Relaxed structures: Ga2Al4PAs5

In Ga2Al4PAs5, one As atom in 15 (site 1 of 5) was replaced by Si, Sn or Sb. All runs used one cell of 36 atoms, in which the atoms and the lattice relaxed.

Si substituting for As (site 1 of 5) in Ga2Al4PAs5 (Cm), 1 in 15, relaxed in PBEsol (VASP):
36
Lattice="-2.5705 0 9.16 7.397 -5.9492 0.0031 7.397 5.9492 0.0031" pbc="T T T"
Ga 3.981 0.012 0.516
Ga 11.378 1.971 0.519
Ga 11.414 -1.983 0.587
Al 7.932 -3.97 0.949
Al 7.932 0.004 0.949
Al 7.898 3.966 0.947
As 9.185 -1.983 1.639
As 1.803 -0.007 1.635
As 9.2 1.99 1.638
Si 5.79 3.966 2.135
As 5.784 -3.974 2.15
As 5.784 0.008 2.15
Al 5.573 -1.983 3.558
Al 12.963 -0.04 3.554
Al 5.566 2.023 3.551
Al 9.529 -1.983 4.084
Al 2.121 0.001 4.082
Al 9.518 1.982 4.085
As 3.413 -1.983 4.73
As 10.807 0.008 4.741
As 3.41 1.975 4.738
As 7.35 -1.983 5.241
As -0.05 0.009 5.237
As 7.347 1.974 5.24
Al 7.131 3.966 6.642
Al 7.124 -3.967 6.66
Al 7.124 0 6.66
Ga 3.798 -1.983 7.16
Ga 11.185 -0.008 7.166
Ga 3.788 1.991 7.163
P 5.013 3.966 7.745
P 4.998 -3.97 7.759
P 4.998 0.004 7.759
As 1.592 -1.983 8.267
As 8.98 -0.019 8.273
As 1.583 2.002 8.27

Sn substituting for As (site 1 of 5) in Ga2Al4PAs5 (Cm), 1 in 15, relaxed in PBEsol (VASP):
36
Lattice="-2.6121 0 9.2249 7.4556 -5.949 -0.0141 7.4556 5.949 -0.0141" pbc="T T T"
Ga 11.365 -1.983 0.49
Ga 4.028 0.03 0.503
Ga 11.484 1.953 0.489
Al 8.129 3.966 0.838
Al 7.985 -3.985 0.936
Al 7.985 0.019 0.936
As 9.2 -1.983 1.634
As 1.862 0.017 1.632
As 9.318 1.966 1.618
As 5.833 -3.984 2.145
As 5.833 0.018 2.145
Sn 5.885 3.966 2.1
Al 5.6 -1.983 3.562
Al 13.008 0.063 3.673
Al 5.553 1.92 3.687
Al 9.58 -1.983 4.087
Al 2.118 -0.013 4.094
Al 9.574 1.996 4.08
As 3.433 -1.983 4.754
As 10.836 0.019 4.781
As 3.38 1.964 4.795
As 7.386 -1.983 5.249
As -0.045 0.016 5.279
As 7.411 1.967 5.265
Al 7.16 -3.964 6.688
Al 7.16 -0.002 6.688
Al 7.189 3.966 6.659
Ga 3.804 -1.983 7.201
Ga 11.255 -0.01 7.202
Ga 3.799 1.993 7.216
P 5.066 3.966 7.731
P 5.024 -3.97 7.8
P 5.024 0.004 7.8
As 1.593 -1.983 8.322
As 9.031 -0.015 8.28
As 1.576 1.998 8.294

Sb substituting for As (site 1 of 5) in Ga2Al4PAs5 (Cm), 1 in 15, relaxed in PBEsol (VASP):
36
Lattice="-2.5862 0 9.1892 7.4225 -5.9956 -0.0025 7.4225 5.9956 -0.0025" pbc="T T T"
Ga 11.318 -1.999 0.448
Ga 4.001 0.014 0.513
Ga 11.424 1.985 0.51
Al 7.954 -4.003 0.946
Al 7.954 0.006 0.946
Al 8.098 3.997 0.865
As 9.182 -1.999 1.643
As 1.828 0.019 1.64
As 9.25 1.979 1.638
Sb 5.822 3.997 2.148
As 5.806 -3.975 2.152
As 5.806 -0.022 2.152
Al 5.589 -1.999 3.561
Al 12.99 0.106 3.639
Al 5.567 1.892 3.641
Al 9.56 -1.999 4.094
Al 2.123 -0.008 4.1
Al 9.545 2.007 4.098
As 3.417 -1.999 4.741
As 10.812 0.015 4.759
As 3.39 1.984 4.761
As 7.37 -1.999 5.255
As -0.044 0.015 5.274
As 7.379 1.984 5.272
Al 7.145 -3.996 6.674
Al 7.145 -0.001 6.674
Al 7.154 3.997 6.65
Ga 3.797 -1.999 7.181
Ga 11.222 0.001 7.183
Ga 3.8 1.997 7.185
P 5.028 3.997 7.733
P 5.01 -3.996 7.779
P 5.01 -0.001 7.779
As 1.586 -1.999 8.295
As 9.006 0.004 8.272
As 1.583 1.994 8.274
